Nb2NiRu (P4/mmm)

Nb2NiRu was built from TaRu (P4/mmm) by replacing Ta by Nb, then making a 1 + 1 superlattice of Ru and Ni (110) planes.

How was it computed?
Structure relaxed by r2SCAN in the program VASP. Also run on that structure: the hybrid HSE06 (VASP) and RPA@r2SCAN (VASP). Relaxed separately: PBEsol (VASP).

Computing times, on virtual CPUs of a shared Intel Xeon server
Method | k-points | One run
r2SCAN (VASP) | 12×10×10 | not given
r2SCAN (GPAW) | 12×10×10 | 6.1 min on 2 CPUs
PBEsol (VASP) | 12×10×10 | not given
SCAN (GPAW) | 12×10×10 | 5.8 min on 4 CPUs
HSE06 (VASP) | 12×10×10 | not given
RPA@r2SCAN (VASP) | n/a | not given
One run is the wall time to compute the 4-atom cell from scratch, at fixed geometry with those k-points, plus any analysis of its bands, orbitals and charges, which differs between methods. HSE06 (VASP) takes its exact exchange from every second k-point along each axis. The RPA's time for a cell covers about twenty starts of its program, on the primitive cell and several k-meshes, which count as one run.

A machine-learned potential finds that this structure, once disturbed, distorts and gains at least 8 meV per atom. The properties listed below are for a state with no moment on Ni. The RPA's numerical error is about 5 meV per atom in a crystal with a clear gap and 15 in one without, or at times three times that, so it doesn't resolve smaller differences. Its formation energies count from magnetic elements whose own energies can be 0.1 to 0.2 eV per atom off. HSE06 tends to make a metal's bands too wide and its moments too large, so a GGA is often nearer to measurement. The density of states is a broadened average over interpolated bands, and can be 20% or more from the value at the Fermi level itself.

What does the calculation predict?
Property | r2SCAN | HSE06 | PBEsol | RPA@r2SCAN
Formation energy (eV/atom) | −0.184 | n/a | −0.176 | −0.169
Volume per atom (Å³) | 14.88 | n/a | 14.57 | n/a
Density of states within 0.4 eV of E_F (states/eV per atom) | 0.88 | 0.69 | 0.90 | n/a

It has no band gap in r2SCAN, and the states at the Fermi level are mainly Nb d and Ni d. It has none in HSE06 either.

What is known of its stability?
At 0 K, the machine-learned potential SevenNet-l3i5 finds it unstable, with imaginary vibration in a supercell of 32 atoms (down to 78i cm⁻¹).

Where are the atoms?
The crystal is tetragonal (P4/mmm). Its primitive cell in fractional coordinates:
a, b, c = 3.704, 4.009, 4.009 Å; α, β, γ = 90°, 90°, 90°
Ni 0.5 0.5 0
Ru 0.5 0 0.5
Nb 0 0 0
Nb 0 0.5 0.5